Relaxed structures: CoSi2

Hydrostatic pressure was applied to CoSi2. The atoms and the lattice relaxed at each pressure.

CoSi2 (Fm-3m), at 2 GPa, relaxed in r2SCAN (VASP):
{"group": "Fm-3m", "cell": {"a": 5.296}, "sites": [["Co", "4a", 0, 0, 0], ["Si", "8c", 0.25, 0.25, 0.25]]}

CoSi2 (Fm-3m), at 2 GPa, relaxed in PBEsol (GPAW):
{"group": "Fm-3m", "cell": {"a": 5.309}, "sites": [["Co", "4a", 0, 0, 0], ["Si", "8c", 0.25, 0.25, 0.25]]}

CoSi2 (Fm-3m), at 2 GPa, relaxed in rSCAN (GPAW):
{"group": "Fm-3m", "cell": {"a": 5.307}, "sites": [["Co", "4a", 0, 0, 0], ["Si", "8c", 0.25, 0.25, 0.25]]}

CoSi2 (Fm-3m), at 4 GPa, relaxed in r2SCAN (VASP):
{"group": "Fm-3m", "cell": {"a": 5.28}, "sites": [["Co", "4a", 0, 0, 0], ["Si", "8c", 0.25, 0.25, 0.25]]}

CoSi2 (Fm-3m), at 4 GPa, relaxed in PBEsol (GPAW):
{"group": "Fm-3m", "cell": {"a": 5.292}, "sites": [["Co", "4a", 0, 0, 0], ["Si", "8c", 0.25, 0.25, 0.25]]}

CoSi2 (Fm-3m), at 4 GPa, relaxed in rSCAN (GPAW):
{"group": "Fm-3m", "cell": {"a": 5.291}, "sites": [["Co", "4a", 0, 0, 0], ["Si", "8c", 0.25, 0.25, 0.25]]}

CoSi2 (Fm-3m), at 6 GPa, relaxed in PBEsol (GPAW):
{"group": "Fm-3m", "cell": {"a": 5.276}, "sites": [["Co", "4a", 0, 0, 0], ["Si", "8c", 0.25, 0.25, 0.25]]}

CoSi2 (Fm-3m), at 6 GPa, relaxed in rSCAN (GPAW):
{"group": "Fm-3m", "cell": {"a": 5.274}, "sites": [["Co", "4a", 0, 0, 0], ["Si", "8c", 0.25, 0.25, 0.25]]}
